Computed properties of MgZr3C2 (P63/mmc)

The starting structure is a calculated one, made by putting other elements into a structure from the Materials Project or the Crystallography Open Database and relaxing it with the learned potential PET-OMat.

How was it computed?
r2SCAN: meta-GGA DFT (VASP), gave the structure
HSE06: hybrid DFT (VASP), at the r2SCAN geometry
PBEsol: plane-wave DFT (VASP), relaxed for itself
PET-OMat-S: machine-learned potential, relaxed for itself

Computing times, on virtual CPUs of a shared AMD EPYC server
Method | k-points | One run
r2SCAN (VASP) | 11×11×2 | not given
r2SCAN (GPAW) | 11×11×2 | 7.8 min on 8 CPUs
PBEsol (VASP) | 11×11×2 | not given
rSCAN (VASP) | 11×11×2 | not given
HSE06 (VASP) | 10×10×2 | not given
PET-OMat-S | n/a | under 1 s on 1 CPU
One run is the wall time to compute the 12-atom cell from scratch, at fixed geometry with those k-points, plus any analysis of its bands, orbitals and charges, which differs between methods. HSE06 (VASP) takes its exact exchange from every second k-point along each axis.

The formation energy's elemental references include diamond-cubic C. HSE06 tends to make a metal's bands too wide and its moments too large, so a GGA is often nearer to measurement. The density of states is a broadened average over interpolated bands, and can be 20% or more from the value at the Fermi level itself.

Where are the atoms?
The crystal is hexagonal (P63/mmc). Its primitive cell in POSCAR format:
MgZr3C2
1.0
3.3443 0 0
-1.6721 2.8962 0
0 0 21.2987
C Mg Zr
4 2 6
Direct
0.3333 0.6667 0.5667
0.6667 0.3333 0.4333
0.6667 0.3333 0.0667
0.3333 0.6667 0.9333
0 0 0.25
0 0 0.75
0 0 0
0 0 0.5
0.3333 0.6667 0.1212
0.6667 0.3333 0.8788
0.6667 0.3333 0.6212
0.3333 0.6667 0.3788

What does the calculation predict?
Property | r2SCAN | HSE06 | PBEsol | PET-OMat-S
Formation energy (eV/atom) | −0.764 | n/a | −0.674 | −0.669
Volume per atom (Å³) | 17.19 | n/a | 16.76 | 17.09
Bulk modulus (GPa) | n/a | n/a | n/a | 103
Density of states within 0.4 eV of E_F (states/eV per atom) | 0.51 | 0.39 | 0.56 | n/a

It has no band gap in r2SCAN, and the states at the Fermi level are mainly Zr d. It has none in HSE06 either.

What is known of its stability?
At 0 K, PET-OMat-S finds no imaginary vibration in a supercell of 48 atoms.